AgAuIn4 (Amm2)

AgAuIn4 was modelled from AgIn2 (P63/mmc) by making a 1 + 1 superlattice of Ag and Au (0001) planes, then rearranging the Au and Ag atoms into a pattern of space group Amm2.

Method
The geometry is from r2SCAN (our DFT code, 500 eV cutoff) under symmetry constraints. Single-point runs followed with the hybrid HISS (our DFT code). Values from PBEsol (our DFT code) and the machine-learned potential MACE-MPA-0 follow a separate relaxation.

Computing times, on virtual CPUs of a shared AMD EPYC server
Method | k-points | One run
r2SCAN (our DFT code) | 6×6×3 | 4.6 min on 2 CPUs
r2SCAN (VASP) | 6×6×3 | not given
PBEsol (our DFT code) | 6×6×3 | 2.6 min on 2 CPUs
r2SCAN+SOC (our DFT code) | 6×6×3 | 2.2 min on 12 CPUs
HSE06 (our DFT code) | 6×6×3 | 2.7 min on 16 CPUs
HISS (our DFT code) | 6×6×3 | 2.4 min on 16 CPUs
MACE-MPA-0 | n/a | under 1 s on 1 CPU
One run is the wall time to compute the 24-atom cell from scratch, at fixed geometry with those k-points, plus any analysis of its bands, orbitals and charges, which differs between methods.

HISS tends to make a metal's bands too wide and its moments too large, so a GGA is often nearer to measurement. HISS is a doubly range-separated hybrid on PBE, with exact exchange only at middle range. The density of states is a broadened average over interpolated bands, and can be 20% or more from the value at the Fermi level itself.

Structure
data_AgAuIn4
_symmetry_space_group_name_H-M 'Amm2'
_symmetry_Int_Tables_number 38
_cell_length_a 13.114
_cell_length_b 6.956
_cell_length_c 12.157
_cell_angle_alpha 90
_cell_angle_beta 90
_cell_angle_gamma 90
loop_
_atom_site_label
_atom_site_fract_x
_atom_site_fract_y
_atom_site_fract_z
Au1 0.5 0 0.0082
Au2 0.5 0.2332 0.2157
Ag1 0.5 0 0.5244
Au3 0 0 0.0324
Ag2 0 0.2549 0.231
Ag3 0 0 0.5379
In1 0.3318 0.2449 0.0627
In2 0.3686 0 0.8226
In3 0.3589 0 0.3357
In4 0.1397 0.2477 0.4204
In5 0.1731 0 0.692
In6 0.1686 0 0.1854

Properties
Method | Formation energy (eV/atom) | Volume per atom (Å³) | Density of states within 0.4 eV of E_F (states/eV per atom)
r2SCAN | −0.081 | 23.10 | 0.33
PBEsol | −0.060 | 22.34 | 0.33
MACE-MPA-0 | −0.057 | 24.14 | n/a
HISS | n/a | n/a | 0.29

It has no band gap in r2SCAN. It has none in HSE06 or HISS either.

Stability
At 0 K, MACE-MPA-0 finds a vibration that is very soft or unstable.